Relaxed structures: ScTaS6

Sheets with different numbers of (001) layers were taken from layered ScTaS6, stacked as in the bulk. Indices refer to the conventional cell of the ordered crystal (Pm). Each sheet stands free in vacuum, and its atoms and in-plane lattice relaxed.

ScTaS6 (Pm), relaxed in rev-vdW-DF2 (VASP):
{"group": "Pm", "cell": {"a": 5.053, "b": 3.443, "c": 8.976, "beta": 97.1}, "sites": [["S", "1a", 0.4706, 0, 0.1717], ["S", "1a", 0.7593, 0, 0.5468], ["S", "1a", 0.878, 0, 0.1684], ["S", "1b", 0.1261, 0.5, 0.8431], ["S", "1b", 0.2345, 0.5, 0.4367], ["S", "1b", 0.5339, 0.5, 0.8348], ["Sc", "1a", 0.2822, 0, 0.6533], ["Ta", "1b", 0.7154, 0.5, 0.3452]]}

ScTaS6 (Pm), relaxed in LDA (Quantum ESPRESSO):
{"group": "Pm", "cell": {"a": 4.929, "b": 3.388, "c": 8.788, "beta": 97.08}, "sites": [["S", "1a", 0.465, 0, 0.1685], ["S", "1a", 0.7588, 0, 0.5483], ["S", "1a", 0.8807, 0, 0.1656], ["S", "1b", 0.1257, 0.5, 0.8473], ["S", "1b", 0.2336, 0.5, 0.4364], ["S", "1b", 0.5403, 0.5, 0.8358], ["Sc", "1a", 0.282, 0, 0.655], ["Ta", "1b", 0.7139, 0.5, 0.3432]]}

A sheet of ScTaS6 (Pm), 1 layer, relaxed in r2SCAN+D3(BJ) (VASP):
8
Lattice="3.4381 0 0 0 5.0652 0 0 0 19.0092" pbc="T T F"
S 1.719 0.803 6.523
S 1.719 2.839 6.523
Sc 0 1.821 8.184
S 0 4.354 9.16
S 1.719 1.821 10.125
Ta 1.719 4.354 10.928
S 0 0.308 12.502
S 0 3.335 12.502

A sheet of ScTaS6 (Pm), 1 layer, relaxed in rev-vdW-DF2 (VASP):
8
Lattice="3.4259 0 0 0 5.0529 0 0 0 19.0092" pbc="T T F"
S 1.713 0.788 6.517
S 1.713 2.846 6.518
Sc 0 1.817 8.188
S 0 4.343 9.141
S 1.713 1.817 10.126
Ta 1.713 4.343 10.932
S 0 0.323 12.512
S 0 3.311 12.512

A sheet of ScTaS6 (Pm), 1 layer, relaxed in LDA (Quantum ESPRESSO):
8
Lattice="3.368 0 0 0 4.9287 0 0 0 19.0092" pbc="T T F"
S 1.684 0.749 6.561
S 1.684 2.796 6.561
Sc 0 1.772 8.206
S 0 4.237 9.133
S 1.684 1.772 10.118
Ta 1.684 4.237 10.92
S 0 0.336 12.474
S 0 3.208 12.474
